Crystal record: Sc4BN5 (C2/m)

Sc4BN5 was built from Sc4AlN5 (C2/m; itself made from ScN by substitution) by replacing Al by B.

PBEsol: plane-wave DFT, gave the structure
HSE03: hybrid DFT, at the PBEsol geometry
PET-MAD-S 1.6: machine-learned potential, relaxed for itself

Computing times, on virtual CPUs of a shared Intel Xeon (Granite Rapids) server
Method | k-points | One run
PBEsol | 8×8×8 | 2 min on 1 CPU
r2SCAN+rVV10 | 8×8×8 | 2.4 min on 2 CPUs
HSE03 | 5×5×5 | 6.2 min on 2 CPUs
PET-MAD-S 1.6 | n/a | under 1 s on 1 CPU
One run is the wall time to compute the 10-atom cell from scratch, at fixed geometry with those k-points, plus any analysis of its bands, orbitals and charges, which differs between methods.

A machine-learned potential finds that this structure, once disturbed, distorts and gains at least 380 meV per atom. The HSE03 k-mesh misses a band edge, which was reached by a step of 0.17 eV along the PBEsol bands.

The crystal is monoclinic, C2/m (No. 12), with a = 10.164 Å, b = 2.987 Å, c = 7.481 Å, β = 115.8°. Its sites are N 4i (0.2870, 0, 0.695), 4i (0.9173, 0, 0.080), 2d (0, 1/2, 1/2); B 2b (0, 1/2, 0); Sc 4i (0.1027, 0, 0.392), 4i (0.3071, 0, 0.199). Sc has 6 N at 2.10 to 2.33 Å; B has 6 N at 1.93 to 2.36 Å.

Property | Method and value
Band gap (eV) | PBEsol gives 0.04, HSE03 gives 0.89
Formation energy (eV/atom) | PBEsol gives −1.276, PET-MAD-S 1.6 gives −1.379
Volume per atom (Å³) | PBEsol gives 10.23, PET-MAD-S 1.6 gives 10.41
Highest TO phonon at Γ (cm⁻¹) | PBEsol gives 678, PET-MAD-S 1.6 gives 686

At 0 K, PBEsol finds it unstable, with imaginary vibration at the zone centre (down to 602i cm⁻¹).